Relaxed structures: C

One point defect at a time was put into pure C: C vacancy; C interstitial; H interstitial. The perfect cell has 24 atoms. Its lattice was held, and the atoms relaxed.

C (Fmmm), relaxed in rev-vdW-DF2 (VASP):
{"group": "Fmmm", "cell": {"a": 2.466, "b": 4.269, "c": 6.679}, "sites": [["C", "8h", 0, 0.1667, 0.5]]}

A neutral C vacancy in C (Fmmm), 24-atom cell, spin-polarized, relaxed in rev-vdW-DF2 (VASP):
23
Lattice="-3.6997 -4.2692 3.3393 -3.6997 -4.2692 -3.3393 3.6997 -4.2692 3.3393" pbc="T T T"
C -3.689 -6.028 -1.67
C -3.688 -4.575 -1.67
C -2.466 -3.876 -1.67
C -4.944 -10.298 1.67
C -2.466 -10.336 1.67
C -2.466 -8.91 1.67
C -4.945 -8.845 1.67
C -3.684 -8.197 1.67
C -1.249 -8.197 1.67
C -3.7 -6.777 1.67
C -1.232 -6.777 1.67
C -4.876 -6.056 1.67
C -0.057 -6.056 1.67
C -2.466 -6.041 1.67
C 0.02 -4.657 1.67
C -2.466 -4.623 1.67
C -1.225 -3.921 1.67
C 1.233 -3.913 1.67
C -1.222 -2.489 1.67
C 1.233 -2.486 1.67
C -1.253 -8.926 5.009
C -0.008 -8.19 5.009
C -0.012 -6.758 5.009

A neutral C interstitial in C (Fmmm), 24-atom cell, spin-polarized, relaxed in rev-vdW-DF2 (VASP):
25
Lattice="-3.6997 -4.2692 3.3393 -3.6997 -4.2692 -3.3393 3.6997 -4.2692 3.3393" pbc="T T T"
C -3.731 -6.025 -1.636
C -3.727 -4.594 -1.636
C -2.491 -3.904 -1.636
C -1.269 -1.76 -0.856
C -4.969 -6.029 0.923
C -4.969 -10.306 1.703
C -2.507 -10.294 1.703
C -4.969 -8.896 1.703
C -2.511 -8.863 1.703
C -3.747 -8.173 1.703
C -1.269 -8.157 1.703
C -3.797 -6.705 1.703
C -1.269 -6.72 1.703
C 1.258 -6.705 1.703
C -2.495 -6.004 1.703
C -0.044 -6.004 1.703
C -2.493 -4.594 1.704
C -0.046 -4.594 1.704
C -1.269 -3.875 1.703
C 1.183 -3.894 1.703
C -1.269 -2.459 1.703
C 1.194 -2.484 1.703
C -1.269 -8.941 5.043
C -0.022 -8.163 5.043
C -0.033 -6.754 5.042

A neutral H interstitial in C (Fmmm), 24-atom cell, spin-polarized, relaxed in rev-vdW-DF2 (VASP):
25
Lattice="-3.6997 -4.2692 3.3393 -3.6997 -4.2692 -3.3393 3.6997 -4.2692 3.3393" pbc="T T T"
C -3.698 -4.616 -1.76
C -2.466 -3.907 -1.784
C -3.699 -6.047 -1.724
C -2.466 -10.353 1.614
C -4.933 -10.316 1.615
C -4.934 -8.886 1.58
C -3.728 -8.166 1.604
C -1.205 -8.166 1.604
C -3.707 -6.762 1.588
C -1.225 -6.762 1.588
C 1.233 -6.757 1.582
C -2.466 -6.05 1.598
C -4.936 -6.045 1.593
C 0.003 -6.045 1.593
C -2.466 -4.637 1.589
C 0 -4.625 1.629
C -1.233 -3.922 1.593
C -1.238 -2.5 1.6
C 1.233 -2.48 1.635
C 1.233 -3.911 1.655
C -2.466 -8.896 1.885
H -2.466 -8.882 3.02
C 0 -8.191 4.933
C 0.004 -6.769 4.939
C -1.233 -8.895 4.968
